Relaxed structures: Rb3KZn2Ge2

In Rb3KZn2Ge2, one Rb atom in 12 (site 3 of 3) was replaced by Sr, Cs or Ba. All runs used one cell of 32 atoms, in which the atoms and the lattice relaxed.

Rb3KZn2Ge2 (Pm), relaxed in r2SCAN+rVV10:
{"group": "Pm", "cell": {"a": 6.524, "b": 6.229, "c": 6.773, "beta": 107.66}, "sites": [["Ge", "1a", 0.2586, 0, 0.5813], ["Ge", "1b", 0.7007, 0.5, 0.0605], ["K", "1b", 0.2898, 0.5, 0.3098], ["Rb", "1a", 0.0182, 0, 0.0056], ["Rb", "1a", 0.6772, 0, 0.3348], ["Rb", "1b", 0.9511, 0.5, 0.6383], ["Zn", "2c", 0.4842, 0.2492, 0.8179]]}

Sr substituting for Rb (site 3 of 3) in Rb3KZn2Ge2 (Pm), 1 in 12, spin-polarized, relaxed in r2SCAN:
32
Lattice="4.8012 -6.1178 6.4821 -4.8012 -6.1178 -6.4821 8.8129 0 -6.1661" pbc="T T T"
Rb 4.098 -6.182 -12.517
Rb 1.08 -6.128 -10.502
Ge 4.464 -6.134 -8.804
Zn 5.801 -7.618 -7.486
Zn 5.606 -4.605 -7.342
Ge 7.167 -9.177 -6.245
Rb 1.921 -6.13 -6.189
Rb 8.9 -6.054 -6.035
Ge 6.653 -3.059 -5.832
K 3.832 -9.177 -4.653
K 3.39 -3.059 -4.336
Rb -1.021 -6.098 -4.144
K 10.198 -3.059 -4.114
Rb 5.881 -6.108 -4.02
Ge 2.47 -6.319 -2.615
Sr 0.782 -9.177 -2.474
Ge 9.265 -6.102 -2.322
Rb 0.437 -3.059 -2.299
Rb 7.304 -9.177 -2.112
Rb 7.195 -3.059 -2.14
Zn 3.53 -4.739 -1.079
Zn 3.53 -1.379 -1.079
Zn 3.63 -10.595 -1.047
Zn 3.63 -7.758 -1.047
Zn 10.602 -4.617 -1.004
Zn 10.407 -7.631 -0.86
Rb 6.722 -6.106 0.293
Ge 4.493 -3.059 0.415
Ge 4.75 -9.177 0.542
K 1.432 -9.177 1.927
Rb 3.781 -6.138 2.338
Ge 7.271 -5.917 3.867

Sr substituting for Rb (site 3 of 3) in Rb3KZn2Ge2 (Pm), 1 in 12, spin-polarized, relaxed in PBEsol:
32
Lattice="4.7577 -6.0439 6.435 -4.7577 -6.0439 -6.435 8.7068 0 -6.1018" pbc="T T T"
Rb 1.044 -6.055 -10.409
Ge 4.379 -6.054 -8.751
Zn 5.72 -7.526 -7.417
Zn 5.532 -4.547 -7.272
Rb -4.67 -6.097 -6.32
Ge 7.088 -9.066 -6.155
Rb 1.904 -6.051 -6.14
Ge 6.595 -3.022 -5.749
K 3.77 -9.066 -4.612
K 3.364 -3.022 -4.297
Rb -1.025 -6.03 -4.108
K 10.09 -3.022 -4.081
Rb 5.802 -6.033 -3.974
Ge 2.421 -6.232 -2.609
Sr 0.765 -9.066 -2.446
Ge 9.137 -6.033 -2.316
Rb 0.427 -3.022 -2.274
Rb 7.202 -9.066 -2.076
Rb 7.115 -3.022 -2.101
Zn 3.503 -4.678 -1.06
Zn 3.503 -1.366 -1.06
Zn 3.59 -10.478 -1.035
Zn 3.59 -7.654 -1.035
Zn 10.477 -4.562 -0.982
Zn 10.29 -7.541 -0.837
Rb 0.087 -5.99 0.115
Rb 6.662 -6.037 0.295
Ge 4.48 -3.022 0.451
Ge 4.703 -9.066 0.567
K 1.424 -9.066 1.913
Rb 3.732 -6.058 2.327
Ge 7.179 -5.856 3.826

Sr substituting for Rb (site 3 of 3) in Rb3KZn2Ge2 (Pm), 1 in 12, spin-polarized, relaxed in r2SCAN+rVV10:
32
Lattice="4.746 -6.0452 6.4499 -4.746 -6.0452 -6.4499 8.7046 0 -6.1304" pbc="T T T"
Rb 1.075 -6.039 -10.448
Ge 4.401 -6.06 -8.775
Zn 5.728 -7.528 -7.44
Zn 5.536 -4.549 -7.299
Rb -4.64 -6.119 -6.315
Ge 7.079 -9.068 -6.17
Rb 1.914 -6.049 -6.162
Ge 6.586 -3.023 -5.782
K 3.74 -9.068 -4.649
K 3.335 -3.023 -4.325
K 10.106 -9.068 -4.207
Rb -0.997 -6.015 -4.118
K 10.047 -3.023 -4.095
Rb 5.821 -6.051 -3.998
Ge 2.44 -6.218 -2.617
Sr 0.748 -9.068 -2.46
Ge 9.147 -6.031 -2.325
Rb 0.422 -3.023 -2.291
Rb 7.183 -9.068 -2.12
Rb 7.077 -3.023 -2.126
Zn 3.588 -10.481 -1.051
Zn 3.588 -7.655 -1.051
Zn 3.503 -4.667 -1.061
Zn 3.503 -1.378 -1.061
Zn 10.474 -4.562 -0.99
Zn 10.282 -7.542 -0.849
Rb 0.106 -5.972 0.135
Rb 6.66 -6.041 0.288
Ge 4.688 -9.068 0.546
Ge 4.465 -3.023 0.465
Rb 3.749 -6.075 2.331
Ge 7.186 -5.872 3.833

Cs substituting for Rb (site 3 of 3) in Rb3KZn2Ge2 (Pm), 1 in 12, relaxed in r2SCAN:
32
Lattice="4.4431 -6.3217 6.5315 -4.4431 -6.3217 -6.5315 8.6768 0 -6.6061" pbc="T T T"
Rb 1.419 -6.33 -10.937
Ge 4.76 -6.342 -9.324
Zn 5.692 -4.755 -7.788
Zn 5.647 -7.907 -7.738
Rb -4.327 -6.321 -6.512
Rb 2.27 -6.34 -6.547
Ge 6.556 -3.161 -6.216
Ge 6.464 -9.483 -6.122
K 9.911 -3.161 -4.569
K 3.333 -9.483 -4.488
K 9.896 -9.483 -4.528
K 3.341 -3.161 -4.534
Rb -0.685 -6.304 -4.426
Rb 5.862 -6.313 -4.405
Ge 2.607 -6.284 -2.754
Ge 9.203 -6.302 -2.793
Cs 0.385 -9.483 -2.364
Rb 6.989 -9.483 -2.378
Rb 0.437 -3.161 -2.36
Rb 6.997 -3.161 -2.399
Zn 10.135 -7.888 -1.257
Zn 3.576 -11.102 -1.235
Zn 3.576 -7.863 -1.235
Zn 3.587 -4.718 -1.235
Zn 10.09 -4.737 -1.207
Zn 3.587 -1.604 -1.235
Rb 0.116 -6.323 0.02
Rb 6.713 -6.303 -0.016
Ge 4.411 -9.483 0.33
Ge 4.465 -3.161 0.358
Rb 3.758 -6.339 2.106
Ge 7.05 -6.359 3.778

Cs substituting for Rb (site 3 of 3) in Rb3KZn2Ge2 (Pm), 1 in 12, relaxed in PBEsol:
32
Lattice="4.4649 -6.2391 6.4633 -4.4649 -6.2391 -6.4633 8.6034 0 -6.4582" pbc="T T T"
Rb 1.312 -6.245 -10.75
Ge 4.638 -6.256 -9.173
Zn 5.586 -7.803 -7.6
Zn 5.621 -4.691 -7.641
Rb 2.201 -6.254 -6.438
Rb -4.371 -6.238 -6.439
Ge 6.527 -3.12 -6.067
Ge 6.453 -9.359 -5.988
K 3.336 -3.12 -4.466
K 9.886 -3.12 -4.465
K 3.335 -9.359 -4.431
K 9.869 -9.359 -4.433
Rb -0.742 -6.222 -4.342
Rb 5.777 -6.233 -4.287
Ge 2.531 -6.203 -2.704
Ge 9.103 -6.222 -2.709
Cs 0.404 -9.359 -2.332
Rb 6.969 -9.359 -2.308
Rb 0.434 -3.12 -2.323
Rb 6.977 -3.12 -2.325
Zn 3.552 -10.955 -1.193
Zn 3.552 -7.762 -1.193
Zn 10.086 -7.787 -1.177
Zn 3.565 -4.655 -1.195
Zn 3.565 -1.584 -1.195
Zn 10.051 -4.675 -1.137
Rb 0.094 -6.241 0.024
Rb 6.666 -6.224 0.025
Ge 4.436 -9.359 0.369
Ge 4.488 -3.12 0.399
Rb 3.722 -6.256 2.122
Ge 6.996 -6.275 3.759

Cs substituting for Rb (site 3 of 3) in Rb3KZn2Ge2 (Pm), 1 in 12, relaxed in r2SCAN+rVV10:
32
Lattice="4.3973 -6.2356 6.5078 -4.3973 -6.2356 -6.5078 8.5752 0 -6.5738" pbc="T T T"
Rb 1.404 -6.246 -10.886
Ge 4.695 -6.257 -9.301
Zn 5.627 -4.691 -7.752
Zn 5.58 -7.799 -7.701
Rb 2.254 -6.254 -6.513
Rb -4.268 -6.231 -6.484
Ge 6.486 -3.118 -6.167
Ge 6.397 -9.353 -6.073
K 9.788 -3.118 -4.551
K 3.28 -9.353 -4.469
K 9.768 -9.353 -4.51
K 3.288 -3.118 -4.522
Rb -0.675 -6.22 -4.404
Rb 5.801 -6.225 -4.378
Ge 2.569 -6.198 -2.761
Ge 9.093 -6.214 -2.794
Cs 0.363 -9.353 -2.357
Rb 6.898 -9.353 -2.366
Rb 0.413 -3.118 -2.359
Rb 6.904 -3.118 -2.392
Zn 3.537 -10.952 -1.227
Zn 3.537 -7.754 -1.227
Zn 10.024 -7.78 -1.245
Zn 3.547 -4.653 -1.229
Zn 9.977 -4.672 -1.194
Zn 3.547 -1.583 -1.229
Rb 0.129 -6.24 0.023
Rb 6.651 -6.217 -0.005
Ge 4.368 -9.353 0.351
Ge 4.424 -3.118 0.377
Rb 3.723 -6.251 2.104
Ge 6.966 -6.273 3.747

Ba substituting for Rb (site 3 of 3) in Rb3KZn2Ge2 (Pm), 1 in 12, spin-polarized, relaxed in r2SCAN:
32
Lattice="4.7506 -6.158 6.5101 -4.7506 -6.158 -6.5101 8.7888 0 -6.2425" pbc="T T T"
Rb 4.115 -6.216 -12.631
Rb 1.124 -6.167 -10.585
Ge 4.516 -6.176 -8.904
Zn 5.775 -7.684 -7.534
Zn 5.611 -4.633 -7.418
Rb 1.988 -6.15 -6.257
Ge 7.04 -9.237 -6.184
Rb 8.866 -6.1 -6.121
Ge 6.63 -3.079 -5.896
K 3.785 -9.237 -4.649
K 3.386 -3.079 -4.361
K 10.18 -9.237 -4.279
Rb -0.984 -6.104 -4.227
K 10.127 -3.079 -4.193
Rb 5.874 -6.149 -4.075
Ge 2.486 -6.305 -2.629
Ba 0.689 -9.237 -2.543
Ge 9.267 -6.14 -2.394
Rb 0.435 -3.079 -2.307
Rb 7.257 -9.237 -2.156
Rb 7.161 -3.079 -2.163
Zn 3.626 -10.683 -1.088
Zn 3.626 -7.791 -1.088
Zn 3.556 -4.733 -1.107
Zn 3.556 -1.425 -1.107
Zn 10.526 -4.632 -1.024
Zn 10.362 -7.683 -0.908
Rb 6.739 -6.166 0.253
Ge 4.494 -3.079 0.425
Ge 4.701 -9.237 0.508
Rb 3.767 -6.212 2.283
Ge 7.236 -6.011 3.882

Ba substituting for Rb (site 3 of 3) in Rb3KZn2Ge2 (Pm), 1 in 12, spin-polarized, relaxed in PBEsol:
32
Lattice="4.7288 -6.083 6.4473 -4.7288 -6.083 -6.4473 8.7053 0 -6.1509" pbc="T T T"
Rb 4.045 -6.132 -12.489
Rb 1.074 -6.095 -10.454
Ge 4.425 -6.096 -8.812
Zn 5.709 -7.587 -7.441
Zn 5.546 -4.574 -7.321
Rb 1.958 -6.073 -6.182
Ge 6.996 -9.125 -6.093
Rb 8.774 -6.034 -6.042
Ge 6.592 -3.042 -5.791
K 3.752 -9.125 -4.612
K 3.374 -3.042 -4.316
K 10.101 -9.125 -4.215
Rb -1.006 -6.037 -4.165
K 10.063 -3.042 -4.137
Rb 5.802 -6.071 -4.006
Ge 2.436 -6.219 -2.605
Ba 0.695 -9.125 -2.508
Ge 9.154 -6.07 -2.365
Rb 0.431 -3.042 -2.277
Rb 7.184 -9.125 -2.114
Rb 7.11 -3.042 -2.117
Zn 3.596 -10.56 -1.066
Zn 3.596 -7.689 -1.066
Zn 3.539 -4.665 -1.082
Zn 3.539 -1.418 -1.082
Zn 10.438 -4.579 -0.994
Zn 10.275 -7.592 -0.873
Rb 6.687 -6.093 0.265
Ge 4.676 -9.125 0.536
Ge 4.501 -3.042 0.467
Rb 3.722 -6.129 2.283
Ge 7.165 -5.947 3.843

Ba substituting for Rb (site 3 of 3) in Rb3KZn2Ge2 (Pm), 1 in 12, spin-polarized, relaxed in r2SCAN+rVV10:
32
Lattice="4.6496 -6.0334 6.5346 -4.6496 -6.0334 -6.5346 8.6004 0 -6.2649" pbc="T T T"
Rb 1.128 -6.02 -10.631
Ge 4.434 -6.047 -8.972
Zn 5.651 -7.534 -7.551
Zn 5.499 -4.537 -7.44
Rb -4.517 -6.101 -6.408
Rb 1.992 -6.015 -6.29
Ge 6.867 -9.05 -6.127
Ge 6.495 -3.017 -5.878
K 3.595 -9.05 -4.665
K 3.272 -3.017 -4.371
K 9.935 -9.05 -4.267
Rb -0.919 -5.981 -4.261
K 9.873 -3.017 -4.209
Rb 5.777 -6.047 -4.097
Ge 2.429 -6.156 -2.675
Ba 0.618 -9.05 -2.522
Ge 9.083 -6.019 -2.437
Rb 0.382 -3.017 -2.326
Rb 7.04 -9.05 -2.178
Rb 6.959 -3.017 -2.179
Zn 3.545 -10.477 -1.105
Zn 3.545 -7.623 -1.105
Zn 3.499 -4.627 -1.112
Zn 3.499 -1.406 -1.112
Zn 10.301 -4.533 -1.016
Zn 10.148 -7.53 -0.906
Rb 0.133 -5.965 0.127
Rb 6.642 -6.052 0.244
Ge 4.589 -9.05 0.524
Ge 4.426 -3.017 0.466
Rb 3.73 -6.086 2.274
Ge 7.079 -5.911 3.859
